Computed properties of Ni2AlBi (Pmn21)

The starting structure is that of NiGe (Pnma), with Ge replaced by equal parts of Al and Bi in one ordered arrangement.

Structure relaxed by LDA in the program VASP. Relaxed separately: the machine-learned potential PET-OMat-S.

Computing times, on virtual CPUs of a shared server
Method | k-points | One run
LDA (VASP) | 9×6×7 | 3.2 min on 1 CPU
PET-OMat-S | n/a | under 1 s on 1 CPU
One run is the wall time to compute the 8-atom cell from scratch, at fixed geometry with those k-points, plus any analysis of its bands, orbitals and charges, which differs between methods.

The density of states is a broadened average over interpolated bands, and can be 20% or more from the value at the Fermi level itself. The properties listed below are for a state with no moment on Ni.

The crystal is orthorhombic (Pmn21). Its primitive cell in JSON:
{"lattice_angstrom": [[3.9395, 0.0, 0.0], [0.0, 5.9882, 0.0], [0.0, 0.0, 5.0784]], "species": ["Al", "Al", "Ni", "Ni", "Ni", "Ni", "Bi", "Bi"], "fractional": [[0.0, 0.4239, 0.1406], [0.5, 0.5761, 0.6406], [0.5, 0.2658, 0.3473], [0.0, 0.3367, 0.6422], [0.5, 0.6633, 0.1422], [0.0, 0.7342, 0.8473], [0.5, 0.0833, 0.8699], [0.0, 0.9167, 0.3699]]}

Property | Method and value
Formation energy (eV/atom) | LDA gives −0.229, PET-OMat-S gives −0.179
Volume per atom (Å³) | LDA gives 14.98, PET-OMat-S gives 15.93
Bulk modulus (GPa) | PET-OMat-S gives 108
Density of states at E_F (states/eV per atom) | LDA gives 0.53

It has no band gap in LDA.

At 0 K, PET-OMat-S finds no imaginary vibration in a supercell of 64 atoms.